Relaxed structures: Si2As2O

Biaxial strain was applied to Si2As2O in the (100) plane. Positive strain is tensile. Indices refer to the conventional cell of the ordered crystal (Cmc21). The atoms and the rest of the lattice relaxed, so that the only stress is the imposed one.

Si2As2O (Cmc21), -0.75% biaxial strain in the (100) plane, relaxed in PBEsol (VASP):
{"group": "Cmc2_1", "cell": {"a": 10.418, "b": 6.264, "c": 5.972}, "sites": [["As", "8b", 0.1516, 0.2015, 0.6522], ["O", "4a", 0, 0.251, 0.179], ["Si", "8b", 0.1459, 0.1654, 0.2547]]}

Si2As2O (Cmc21), -1.5% biaxial strain in the (100) plane, relaxed in PBEsol (VASP):
{"group": "Cmc2_1", "cell": {"a": 10.438, "b": 6.217, "c": 5.927}, "sites": [["As", "8b", 0.1509, 0.2043, 0.6539], ["O", "4a", 0, 0.2527, 0.1766], ["Si", "8b", 0.1454, 0.1661, 0.2542]]}

Si2As2O (Cmc21), -2.25% biaxial strain in the (100) plane, relaxed in PBEsol (VASP):
{"group": "Cmc2_1", "cell": {"a": 10.458, "b": 6.169, "c": 5.882}, "sites": [["As", "8b", 0.1504, 0.2071, 0.6556], ["O", "4a", 0, 0.2542, 0.1743], ["Si", "8b", 0.1448, 0.1667, 0.2536]]}

Si2As2O (Cmc21), -2.25% biaxial strain in the (100) plane, other dimensions held, relaxed in PBEsol (VASP):
{"group": "Cmc2_1", "cell": {"a": 10.398, "b": 6.169, "c": 5.882}, "sites": [["As", "8b", 0.1496, 0.2066, 0.6557], ["O", "4a", 0, 0.256, 0.1736], ["Si", "8b", 0.1451, 0.167, 0.2539]]}
